Relaxed structures: HfMoO5

In HfMoO5, a fraction x of the Mo atoms was replaced by W. Every composition used one cell of 14 atoms with 2 of these sites, and the atoms and the lattice relaxed.

HfMoO5 (Pm), relaxed in r2SCAN:
{"group": "Pm", "cell": {"a": 3.932, "b": 3.759, "c": 6.45, "beta": 97.86}, "sites": [["Hf", "1a", 0.7079, 0, 0.7909], ["Mo", "1a", 0.2601, 0, 0.2188], ["O", "1a", 0.2529, 0, 0.9091], ["O", "1a", 0.3861, 0, 0.4912], ["O", "1a", 0.7999, 0, 0.1638], ["O", "1b", 0.311, 0.5, 0.2053], ["O", "1b", 0.7822, 0.5, 0.7208]]}

Hf2MoWO10 (Cm), relaxed in r2SCAN:
{"group": "Cm", "cell": {"a": 7.818, "b": 7.539, "c": 7.098, "beta": 115.19}, "sites": [["Hf", "2a", 0.0409, 0.5, 0.7898], ["Hf", "2a", 0.0428, 0, 0.7877], ["Mo", "2a", 0.4773, 0, 0.2189], ["O", "2a", 0.0501, 0.5, 0.4896], ["O", "2a", 0.0531, 0, 0.4922], ["O", "2a", 0.1822, 0, 0.1646], ["O", "2a", 0.184, 0.5, 0.1648], ["O", "2a", 0.3285, 0.5, 0.9088], ["O", "2a", 0.3298, 0, 0.9105], ["O", "4b", 0.4479, 0.2493, 0.2053], ["O", "4b", 0.4704, 0.2498, 0.7228], ["W", "2a", 0.4748, 0.5, 0.2169]]}

HfWO5 (Pm), relaxed in r2SCAN:
{"group": "Pm", "cell": {"a": 3.883, "b": 3.78, "c": 6.53, "beta": 97.95}, "sites": [["Hf", "1a", 0.7011, 0, 0.7863], ["O", "1a", 0.249, 0, 0.9102], ["O", "1a", 0.3892, 0, 0.4904], ["O", "1a", 0.7976, 0, 0.166], ["O", "1b", 0.3093, 0.5, 0.2052], ["O", "1b", 0.781, 0.5, 0.725], ["W", "1a", 0.2729, 0, 0.217]]}
